Computed properties of NbAg4 (R-3m)

NbAg4 was derived from NbAu4 (R-3m) by replacing Au by Ag.

Our DFT code relaxed the cell in r2SCAN, with our DFT code's soft PAW datasets, plane waves to 500 eV, Gaussian smearing of 0.1 eV. A copy was also relaxed with the hybrid HSE06 (our DFT code), PBEsol (our DFT code) and the machine-learned potential PET-OMat-S.

Computing times, on virtual CPUs of a shared AMD EPYC server
Method | k-points | One run
r2SCAN (our DFT code) | 14×14×14 | 1.8 min on 1 CPU
r2SCAN (VASP) | 14×14×14 | not given
PBEsol (our DFT code) | 14×14×14 | 71 s on 1 CPU
r2SCAN-L (VASP) | 14×14×14 | not given
r2SCAN+rVV10 (our DFT code) | 14×14×14 | 66 s on 1 CPU
HSE06 (our DFT code) | 11×11×11 | 86 s on 16 CPUs
PET-OMat-S | n/a | under 1 s on 1 CPU
PBEsol+DMFT (w2dynamics) | 14×14×14 | not given
One run is the wall time to compute the 5-atom cell from scratch, at fixed geometry with those k-points, plus any analysis of its bands, orbitals and charges, which differs between methods. DMFT's k-points and times are for primitive cells, which can have fewer atoms, and one run covers its bands and all the iterations of its loop.

HSE06 tends to make a metal's bands too wide and its moments too large, so a GGA is often nearer to measurement. The density of states is a broadened average over interpolated bands, and can be 20% or more from the value at the Fermi level itself.

Formation energy (eV/atom): r2SCAN gives 0.125, HSE06 gives 0.147, PBEsol gives 0.103, PET-OMat-S gives 0.113
Volume per atom (Å³): r2SCAN gives 17.39, HSE06 gives 17.63, PBEsol gives 16.81, PET-OMat-S gives 17.90
Bulk modulus (GPa): PET-OMat-S gives 99
Density of states at E_F (states/eV per atom): r2SCAN gives 0.49, HSE06 gives 0.39, PBEsol gives 0.51

It has no band gap in r2SCAN. It has none in HSE06 either. Dynamical mean-field theory (PBEsol+DMFT in w2dynamics; U = 3 eV and J = 0.48 eV on Nb d) describes the paramagnet at 600 K. Such results depend on U and J. The paramagnet is a Fermi liquid. It has a mass enhancement of 1.1 and no large unscreened d moment.

At 0 K, PET-OMat-S finds it unstable, with imaginary vibration in a supercell of 80 atoms (down to 37i cm⁻¹). In r2SCAN it is unstable against its elements.

data_NbAg4
_symmetry_space_group_name_H-M 'R-3m'
_symmetry_Int_Tables_number 166
_cell_length_a 2.873
_cell_length_b 2.873
_cell_length_c 36.482
_cell_angle_alpha 90
_cell_angle_beta 90
_cell_angle_gamma 120
loop_
_atom_site_label
_atom_site_fract_x
_atom_site_fract_y
_atom_site_fract_z
Nb1 0 0 0
Ag1 0 0 0.1996
Ag2 0 0 0.4013